Relaxed structures: Sc6CuTe2

In Sc6CuTe2, one Te atom in 6 was replaced by S or I. All runs used one cell of 27 atoms, in which the atoms and the lattice relaxed.

Sc6CuTe2 (P-62m), relaxed in r2SCAN+SOC:
{"group": "P-62m", "cell": {"a": 7.769, "c": 3.777}, "sites": [["Cu", "1b", 0, 0, 0.5], ["Sc", "3f", 0, 0.2423, 0], ["Sc", "3g", 0, 0.6052, 0.5], ["Te", "2c", "1/3", "2/3", 0]]}

S substituting for Te in Sc6CuTe2 (P-62m), 1 in 6, relaxed in r2SCAN:
{"group": "R3", "cell": {"a": 13.344, "c": 11.247}, "sites": [["Cu", "9b", 0.0014, 0.6699, 0.6668], ["S", "3a", 0, 0, 0.4997], ["Sc", "9b", 0.0786, 0.8321, 0.4973], ["Sc", "9b", 0.0795, 0.5844, 0.834], ["Sc", "9b", 0.0808, 0.5856, 0.5022], ["Sc", "9b", 0.1944, 0.0671, 0.6603], ["Sc", "9b", 0.1945, 0.0667, 0.3385], ["Sc", "9b", 0.2019, 0.4636, 0.6675], ["Te", "3a", 0, 0, 0.1674], ["Te", "3a", 0, 0, 0.833], ["Te", "9b", 0.0014, 0.3341, 0.4998]]}

S substituting for Te in Sc6CuTe2 (P-62m), 1 in 6, relaxed in PBEsol:
{"group": "R3", "cell": {"a": 13.231, "c": 11.031}, "sites": [["Cu", "9b", 0.0006, 0.6695, 0.6668], ["S", "3a", 0, 0, 0.4998], ["Sc", "9b", 0.0792, 0.834, 0.4978], ["Sc", "9b", 0.0802, 0.5838, 0.8336], ["Sc", "9b", 0.0814, 0.5851, 0.5022], ["Sc", "9b", 0.1936, 0.0656, 0.6601], ["Sc", "9b", 0.1937, 0.0655, 0.339], ["Sc", "9b", 0.2014, 0.4641, 0.6673], ["Te", "3a", 0, 0, 0.167], ["Te", "3a", 0, 0, 0.8332], ["Te", "9b", 0.0014, 0.3344, 0.4998]]}

S substituting for Te in Sc6CuTe2 (P-62m), 1 in 6, relaxed in r2SCAN+SOC:
{"group": "R3", "cell": {"a": 13.345, "c": 11.251}, "sites": [["Cu", "9b", 0.0013, 0.6698, 0.3334], ["S", "3a", 0, 0, 0.1664], ["Sc", "9b", 0.0786, 0.8322, 0.1641], ["Sc", "9b", 0.0794, 0.5844, 0.5007], ["Sc", "9b", 0.0808, 0.5856, 0.1687], ["Sc", "9b", 0.1944, 0.0671, 0.327], ["Sc", "9b", 0.1945, 0.0667, 0.0053], ["Sc", "9b", 0.2019, 0.4635, 0.3342], ["Te", "3a", 0, 0, 0.4997], ["Te", "3a", 0, 0, 0.834], ["Te", "9b", 0.0014, 0.3341, 0.1665]]}

S substituting for Te in Sc6CuTe2 (P-62m), 1 in 6, relaxed in HSE06:
{"group": "R3", "cell": {"a": 13.373, "c": 11.235}, "sites": [["Cu", "9b", 0.0012, 0.6637, 0.0001], ["S", "3a", 0, 0, 0.1665], ["Sc", "9b", 0.0785, 0.8314, 0.163], ["Sc", "9b", 0.0795, 0.5844, 0.5015], ["Sc", "9b", 0.0811, 0.5849, 0.1691], ["Sc", "9b", 0.1936, 0.0671, 0.3259], ["Sc", "9b", 0.1945, 0.0666, 0.0055], ["Sc", "9b", 0.2023, 0.4634, 0.3348], ["Te", "3a", 0, 0, 0.5], ["Te", "3a", 0, 0, 0.8343], ["Te", "9b", 0.0016, 0.3338, 0.1664]]}

I substituting for Te in Sc6CuTe2 (P-62m), 1 in 6, relaxed in r2SCAN:
{"group": "R3", "cell": {"a": 13.489, "c": 11.28}, "sites": [["Cu", "9b", 0.0008, 0.6655, 0.3334], ["I", "3a", 0, 0, 0.1665], ["Sc", "9b", 0.0792, 0.5854, 0.8338], ["Sc", "9b", 0.0802, 0.8283, 0.4978], ["Sc", "9b", 0.0805, 0.5856, 0.5018], ["Sc", "9b", 0.1994, 0.4633, 0.0012], ["Sc", "9b", 0.1995, 0.4624, 0.6656], ["Sc", "9b", 0.2013, 0.0697, 0.6665], ["Te", "3a", 0, 0, 0.499], ["Te", "3a", 0, 0, 0.8345], ["Te", "9b", 0.0001, 0.3337, 0.1666]]}

I substituting for Te in Sc6CuTe2 (P-62m), 1 in 6, relaxed in PBEsol:
{"group": "R3", "cell": {"a": 13.375, "c": 11.057}, "sites": [["Cu", "9b", 0.0008, 0.6658, 0.3333], ["I", "3a", 0, 0, 0.1665], ["Sc", "9b", 0.0801, 0.5846, 0.8335], ["Sc", "9b", 0.0812, 0.8298, 0.4982], ["Sc", "9b", 0.0813, 0.5848, 0.5016], ["Sc", "9b", 0.1995, 0.4635, 0.666], ["Sc", "9b", 0.1995, 0.4643, 0.0006], ["Sc", "9b", 0.2008, 0.0687, 0.6666], ["Te", "3a", 0, 0, 0.4994], ["Te", "3a", 0, 0, 0.8342], ["Te", "9b", 0.0002, 0.3338, 0.1667]]}

I substituting for Te in Sc6CuTe2 (P-62m), 1 in 6, relaxed in r2SCAN+SOC:
{"group": "R3", "cell": {"a": 13.49, "c": 11.285}, "sites": [["Cu", "9b", 0.0008, 0.6655, 0.3334], ["I", "3a", 0, 0, 0.1665], ["Sc", "9b", 0.0792, 0.5854, 0.8338], ["Sc", "9b", 0.0802, 0.8282, 0.4978], ["Sc", "9b", 0.0805, 0.5857, 0.5017], ["Sc", "9b", 0.1995, 0.4632, 0.0012], ["Sc", "9b", 0.1996, 0.4623, 0.6656], ["Sc", "9b", 0.2014, 0.0698, 0.6665], ["Te", "3a", 0, 0, 0.499], ["Te", "3a", 0, 0, 0.8345], ["Te", "9b", 0.0001, 0.3337, 0.1666]]}

I substituting for Te in Sc6CuTe2 (P-62m), 1 in 6, relaxed in HSE06:
{"group": "R3", "cell": {"a": 13.515, "c": 11.259}, "sites": [["Cu", "9b", 0.0008, 0.6652, 0.3334], ["I", "3a", 0, 0, 0.1666], ["Sc", "9b", 0.0793, 0.5853, 0.8339], ["Sc", "9b", 0.0802, 0.8285, 0.4973], ["Sc", "9b", 0.0806, 0.5853, 0.5021], ["Sc", "9b", 0.1991, 0.4632, 0.0012], ["Sc", "9b", 0.1993, 0.462, 0.6657], ["Sc", "9b", 0.2013, 0.0696, 0.6664], ["Te", "3a", 0, 0, 0.4989], ["Te", "3a", 0, 0, 0.8346], ["Te", "9b", 0.0001, 0.334, 0.1666]]}
